Relaxed structures: SnGeBi4Te8

A uniaxial stress strained a sheet of SnGeBi4Te8 in its plane, at right angles to a shortest lattice vector. Positive strain is tensile. The atoms and the rest of the lattice relaxed, so that the only stress is the imposed one.

A sheet of SnGeBi4Te8, +0.75% uniaxial strain in its plane, at right angles to a shortest lattice vector, relaxed in PBE (VASP):
14
Lattice="0 4.4056 0 -7.7205 0 0 0 0 24.1579" pbc="T T F"
Te -7.651 0 6.488
Te -3.859 2.203 6.531
Bi -5.137 0 8.244
Bi -1.248 2.203 8.198
Te -2.477 0 10.279
Te -6.508 2.203 10.343
Ge 0 0 12.079
Sn -3.86 2.203 12.079
Te -1.212 2.203 13.815
Te -5.243 0 13.879
Bi -2.583 0 15.914
Bi -6.473 2.203 15.96
Te -3.861 2.203 17.627
Te -0.069 0 17.67

A sheet of SnGeBi4Te8, +1.5% uniaxial strain in its plane, at right angles to a shortest lattice vector, relaxed in PBE (VASP):
14
Lattice="0 4.3985 0 -7.778 0 0 0 0 24.1579" pbc="T T F"
Te -7.687 0 6.504
Te -3.868 2.199 6.546
Bi -1.242 2.199 8.21
Bi -5.163 0 8.251
Te -2.489 0 10.284
Te -6.552 2.199 10.346
Ge 0 0 12.079
Sn -3.889 2.199 12.079
Te -1.226 2.199 13.811
Te -5.289 0 13.874
Bi -2.615 0 15.907
Bi -6.536 2.199 15.948
Te -3.91 2.199 17.612
Te -0.091 0 17.654

A sheet of SnGeBi4Te8, +3% uniaxial strain in its plane, at right angles to a shortest lattice vector, relaxed in PBE (VASP):
14
Lattice="0 4.3864 0 -7.8929 0 0 0 0 24.1579" pbc="T T F"
Te -7.755 0 6.539
Te -3.883 2.193 6.579
Bi -1.225 2.193 8.234
Bi -5.208 0 8.268
Te -2.51 0 10.295
Te -6.639 2.193 10.356
Ge 0 0 12.079
Sn -3.946 2.193 12.079
Te -1.254 2.193 13.802
Te -5.383 0 13.863
Bi -2.685 0 15.89
Bi -6.667 2.193 15.924
Te -0.137 0 17.619
Te -4.01 2.193 17.579

A sheet of SnGeBi4Te8, +3% uniaxial strain in its plane, at right angles to a shortest lattice vector, other dimensions held, relaxed in PBE (VASP):
14
Lattice="0 4.4134 0 -7.8929 0 0 0 0 24.1579" pbc="T T F"
Te -7.772 0 6.556
Te -3.9 2.207 6.597
Bi -1.237 2.207 8.246
Bi -5.221 0 8.278
Te -2.515 0 10.301
Te -6.643 2.207 10.36
Ge 0 0 12.079
Sn -3.946 2.207 12.079
Te -1.249 2.207 13.798
Te -5.378 0 13.857
Bi -2.672 0 15.88
Bi -6.655 2.207 15.912
Te -0.121 0 17.602
Te -3.993 2.207 17.561
